Tetragonal V4IrAu from first principles

V4IrAu was built from Ti4IrAu (P4/mmm) by replacing Ti by V.

Structure relaxed by PBEsol in our DFT code. Relaxed separately: the hybrid HSE06 (our DFT code), the machine-learned potential PET-OMat-S and r2SCAN (VASP).

Computing times, on virtual CPUs of a shared AMD EPYC server
Method | k-points | One run
PBEsol (our DFT code) | 11×11×3 | 20 s on 1 CPU
r2SCAN (VASP) | 11×11×3 | not given
TM (VASP) | 11×11×3 | not given
HSE06 (our DFT code) | 9×9×3 | 54 s on 2 CPUs
PET-OMat-S | n/a | under 1 s on 1 CPU
One run is the wall time to compute the 6-atom cell from scratch, at fixed geometry with those k-points, plus any analysis of its bands, orbitals and charges, which differs between methods.

HSE06 tends to make a metal's bands too wide and its moments too large, so a GGA is often nearer to measurement. The density of states is a broadened average over interpolated bands, and can be 20% or more from the value at the Fermi level itself.

The crystal is tetragonal (P4/mmm). Its primitive cell in POSCAR format:
V4IrAu
1.0
3.0195 0 0
0 3.0195 0
0 0 9.0884
V Ir Au
4 1 1
Direct
0 0 0.3147
0 0 0.6853
0.5 0.5 0.1707
0.5 0.5 0.8293
0 0 0
0.5 0.5 0.5

Property | Method and value
Formation energy (eV/atom) | PBEsol gives −0.122, HSE06 gives −0.171, PET-OMat-S gives −0.132, r2SCAN gives −0.161
Volume per atom (Å³) | PBEsol gives 13.81, HSE06 gives 13.93, PET-OMat-S gives 14.39, r2SCAN gives 14.12
Bulk modulus (GPa) | PET-OMat-S gives 188
Density of states at E_F (states/eV per atom) | PBEsol gives 1.54, HSE06 gives 0.70, r2SCAN gives 1.45
Highest phonon at Γ (cm⁻¹) | PBEsol gives 280, HSE06 gives 303, PET-OMat-S gives 287, r2SCAN gives 291

It has no band gap in PBEsol, and the states at the Fermi level are mainly V d. It has none in HSE06 either.

At 0 K, PBEsol finds almost no stiffness against one strain.